Relaxed structures: Ba3NbSn2O9

In Ba3NbSn2O9, every Ba atom was replaced by Ca or Sr. Each began in the structure of Ba3NbSn2O9, and the atoms and the lattice relaxed within its symmetry.

Ba3NbSn2O9 (P-3m1), relaxed in HISS (our DFT code):
{"group": "P-3m1", "cell": {"a": 5.862, "c": 7.211}, "sites": [["Ba", "1a", 0, 0, 0], ["Ba", "2d", "1/3", "2/3", 0.3275], ["Nb", "1b", 0, 0, 0.5], ["O", "3e", 0, 0.5, 0], ["O", "6i", 0.161, 0.322, 0.6564], ["Sn", "2d", "1/3", "2/3", 0.833]]}

Ba3NbSn2O9 (P-3m1), relaxed in AM05 (SIESTA):
{"group": "P-3m1", "cell": {"a": 5.93, "c": 7.28}, "sites": [["Ba", "1a", 0, 0, 0], ["Ba", "2d", "1/3", "2/3", 0.3248], ["Nb", "1b", 0, 0, 0.5], ["O", "3e", 0, 0.5, 0], ["O", "6i", 0.1598, 0.3195, 0.6559], ["Sn", "2d", "1/3", "2/3", 0.8307]]}

Ca3NbSn2O9 (P-3m1), unstable to distortion according to a learned potential, relaxed in PBEsol (our DFT code):
{"group": "P-3m1", "cell": {"a": 5.694, "c": 6.962}, "sites": [["Ca", "1a", 0, 0, 0], ["Ca", "2d", "1/3", "2/3", 0.3577], ["Nb", "1b", 0, 0, 0.5], ["O", "3e", 0, 0.5, 0], ["O", "6i", 0.1693, 0.3386, 0.6572], ["Sn", "2d", "1/3", "2/3", 0.8359]]}

Ca3NbSn2O9 (P-3m1), unstable to distortion according to a learned potential, relaxed in HISS (our DFT code):
{"group": "P-3m1", "cell": {"a": 5.698, "c": 6.806}, "sites": [["Ca", "1a", 0, 0, 0], ["Ca", "2d", "1/3", "2/3", 0.3525], ["Nb", "1b", 0, 0, 0.5], ["O", "3e", 0, 0.5, 0], ["O", "6i", 0.1707, 0.3414, 0.6583], ["Sn", "2d", "1/3", "2/3", 0.8355]]}

Ca3NbSn2O9 (P-3m1), unstable to distortion according to a learned potential, relaxed in HSE06 (our DFT code):
{"group": "P-3m1", "cell": {"a": 5.722, "c": 6.846}, "sites": [["Ca", "1a", 0, 0, 0], ["Ca", "2d", "1/3", "2/3", 0.3543], ["Nb", "1b", 0, 0, 0.5], ["O", "3e", 0, 0.5, 0], ["O", "6i", 0.1707, 0.3414, 0.6569], ["Sn", "2d", "1/3", "2/3", 0.8353]]}

Ca3NbSn2O9 (P-3m1), unstable to distortion according to a learned potential, relaxed in AM05 (SIESTA):
{"group": "P-3m1", "cell": {"a": 5.797, "c": 7.097}, "sites": [["Ca", "1a", 0, 0, 0], ["Ca", "2d", "1/3", "2/3", 0.2669], ["Nb", "1b", 0, 0, 0.5], ["O", "3e", 0, 0.5, 0], ["O", "6i", 0.157, 0.3141, 0.6674], ["Sn", "2d", "1/3", "2/3", 0.8173]]}

Sr3NbSn2O9 (P-3m1), unstable to distortion according to a learned potential, relaxed in PBEsol (our DFT code):
{"group": "P-3m1", "cell": {"a": 5.76, "c": 7.061}, "sites": [["Nb", "1b", 0, 0, 0.5], ["O", "3e", 0, 0.5, 0], ["O", "6i", 0.1659, 0.3319, 0.6594], ["Sn", "2d", "1/3", "2/3", 0.8319], ["Sr", "1a", 0, 0, 0], ["Sr", "2d", "1/3", "2/3", 0.331]]}

Sr3NbSn2O9 (P-3m1), unstable to distortion according to a learned potential, relaxed in HISS (our DFT code):
{"group": "P-3m1", "cell": {"a": 5.739, "c": 6.902}, "sites": [["Nb", "1b", 0, 0, 0.5], ["O", "3e", 0, 0.5, 0], ["O", "6i", 0.1687, 0.3374, 0.6622], ["Sn", "2d", "1/3", "2/3", 0.833], ["Sr", "1a", 0, 0, 0], ["Sr", "2d", "1/3", "2/3", 0.3358]]}

Sr3NbSn2O9 (P-3m1), unstable to distortion according to a learned potential, relaxed in HSE06 (our DFT code):
{"group": "P-3m1", "cell": {"a": 5.769, "c": 6.947}, "sites": [["Nb", "1b", 0, 0, 0.5], ["O", "3e", 0, 0.5, 0], ["O", "6i", 0.1685, 0.337, 0.6606], ["Sn", "2d", "1/3", "2/3", 0.8325], ["Sr", "1a", 0, 0, 0], ["Sr", "2d", "1/3", "2/3", 0.3358]]}

Sr3NbSn2O9 (P-3m1), unstable to distortion according to a learned potential, relaxed in AM05 (SIESTA):
{"group": "P-3m1", "cell": {"a": 5.829, "c": 7.168}, "sites": [["Nb", "1b", 0, 0, 0.5], ["O", "3e", 0, 0.5, 0], ["O", "6i", 0.1615, 0.323, 0.6575], ["Sn", "2d", "1/3", "2/3", 0.8289], ["Sr", "1a", 0, 0, 0], ["Sr", "2d", "1/3", "2/3", 0.3176]]}

Sr3NbSn2O9 (P-3m1), held on the lattice of Ba3NbSn2O9, relaxed in r2SCAN (our DFT code):
{"group": "P-3m1", "cell": {"a": 5.904, "c": 7.26}, "sites": [["Nb", "1b", 0, 0, 0.5], ["O", "3e", 0, 0.5, 0], ["O", "6i", 0.1615, 0.323, 0.6577], ["Sn", "2d", "1/3", "2/3", 0.8319], ["Sr", "1a", 0, 0, 0], ["Sr", "2d", "1/3", "2/3", 0.3211]]}

Sr3NbSn2O9 (P-3m1), held on the lattice of Ba3NbSn2O9, relaxed in PBEsol (our DFT code):
{"group": "P-3m1", "cell": {"a": 5.884, "c": 7.235}, "sites": [["Nb", "1b", 0, 0, 0.5], ["O", "3e", 0, 0.5, 0], ["O", "6i", 0.1607, 0.3213, 0.658], ["Sn", "2d", "1/3", "2/3", 0.8298], ["Sr", "1a", 0, 0, 0], ["Sr", "2d", "1/3", "2/3", 0.3149]]}

Sr3NbSn2O9 (P-3m1), held on the lattice of Ba3NbSn2O9, relaxed in HISS (our DFT code):
{"group": "P-3m1", "cell": {"a": 5.862, "c": 7.212}, "sites": [["Nb", "1b", 0, 0, 0.5], ["O", "3e", 0, 0.5, 0], ["O", "6i", 0.1611, 0.3223, 0.6574], ["Sn", "2d", "1/3", "2/3", 0.8316], ["Sr", "1a", 0, 0, 0], ["Sr", "2d", "1/3", "2/3", 0.3198]]}

Sr3NbSn2O9 (P-3m1), held on the lattice of Ba3NbSn2O9, relaxed in HSE06 (our DFT code):
{"group": "P-3m1", "cell": {"a": 5.895, "c": 7.245}, "sites": [["Nb", "1b", 0, 0, 0.5], ["O", "3e", 0, 0.5, 0], ["O", "6i", 0.1605, 0.321, 0.6575], ["Sn", "2d", "1/3", "2/3", 0.831], ["Sr", "1a", 0, 0, 0], ["Sr", "2d", "1/3", "2/3", 0.3179]]}

Sr3NbSn2O9 (P-3m1), held on the lattice of Ba3NbSn2O9, relaxed in AM05 (SIESTA):
{"group": "P-3m1", "cell": {"a": 5.93, "c": 7.28}, "sites": [["Nb", "1b", 0, 0, 0.5], ["O", "3e", 0, 0.5, 0], ["O", "6i", 0.1592, 0.3184, 0.658], ["Sn", "2d", "1/3", "2/3", 0.8277], ["Sr", "1a", 0, 0, 0], ["Sr", "2d", "1/3", "2/3", 0.31]]}
